Relaxed structures: AlAs

Films of AlAs with (11-20) faces were cut to different thicknesses. Each has the bulk's composition, and bare surfaces. The in-plane lattice was held at the bulk's, and all atoms relaxed.

The (11-20) surface of AlAs (P63mc), 4.0 Å film, relaxed in PBEsol (GPAW):
8
Lattice="6.5913 0 0 0 6.9473 0 0 0 15.0044" pbc="T T F"
As 4.248 1.109 6.275
As 0.952 5.838 6.275
Al 6.47 0.845 7.205
Al 3.174 6.102 7.205
Al 3.174 2.628 7.799
Al 6.47 4.319 7.799
As 0.952 2.364 8.73
As 4.248 4.583 8.73

The (11-20) surface of AlAs (P63mc), 8.0 Å film, relaxed in PBEsol (GPAW):
16
Lattice="6.5913 0 0 0 6.9473 0 0 0 19.0131" pbc="T T F"
As 4.142 1.268 6.276
As 0.846 5.679 6.276
Al 6.38 0.759 7.036
Al 3.084 6.188 7.036
Al 3.41 2.26 8.4
Al 0.114 4.688 8.4
As 0.912 2.333 8.527
As 4.208 4.614 8.527
As 4.208 1.14 10.486
As 0.912 5.807 10.486
Al 0.114 1.214 10.613
Al 3.41 5.733 10.613
Al 3.084 2.714 11.977
Al 6.38 4.233 11.977
As 0.846 2.205 12.737
As 4.142 4.742 12.737

The (11-20) surface of AlAs (P63mc), 12.0 Å film, relaxed in PBEsol (GPAW):
24
Lattice="6.5913 0 0 0 6.9473 0 0 0 23.0218" pbc="T T F"
As 4.111 1.277 6.285
As 0.815 5.671 6.285
Al 6.351 0.757 7.019
Al 3.055 6.19 7.019
Al 3.374 2.268 8.41
Al 0.078 4.679 8.41
As 0.885 2.338 8.503
As 4.18 4.61 8.503
Al 0.068 1.174 10.535
As 4.181 1.156 10.474
As 0.886 5.791 10.474
Al 3.364 5.773 10.535
As 0.886 2.318 12.548
Al 3.364 2.3 12.487
Al 0.068 4.648 12.487
As 4.181 4.63 12.548
As 4.18 1.136 14.518
As 0.885 5.811 14.518
Al 0.078 1.205 14.612
Al 3.374 5.742 14.612
Al 3.055 2.716 16.002
Al 6.351 4.231 16.002
As 0.815 2.197 16.737
As 4.111 4.75 16.737

The (11-20) surface of AlAs (P63mc), 16.0 Å film, relaxed in PBEsol (GPAW):
32
Lattice="6.5913 0 0 0 6.9473 0 0 0 27.0305" pbc="T T F"
As 4.096 1.279 6.286
As 0.801 5.669 6.286
Al 6.337 0.757 7.016
Al 3.041 6.19 7.016
Al 3.361 2.267 8.414
Al 0.065 4.68 8.414
As 0.871 2.337 8.5
As 4.167 4.61 8.5
Al 0.051 1.168 10.525
As 4.164 1.161 10.483
As 0.869 5.786 10.483
Al 3.346 5.78 10.525
As 0.874 2.322 12.528
Al 3.342 2.31 12.496
Al 0.046 4.637 12.496
As 4.169 4.625 12.528
Al 0.046 1.164 14.535
As 4.169 1.152 14.502
As 0.874 5.796 14.502
Al 3.342 5.784 14.535
As 0.869 2.312 16.548
Al 3.346 2.306 16.506
Al 0.051 4.641 16.506
As 4.164 4.635 16.548
As 4.167 1.137 18.531
As 0.871 5.811 18.531
Al 0.065 1.207 18.617
Al 3.361 5.74 18.617
Al 3.041 2.717 20.015
Al 6.337 4.231 20.015
As 0.801 2.195 20.744
As 4.096 4.752 20.744
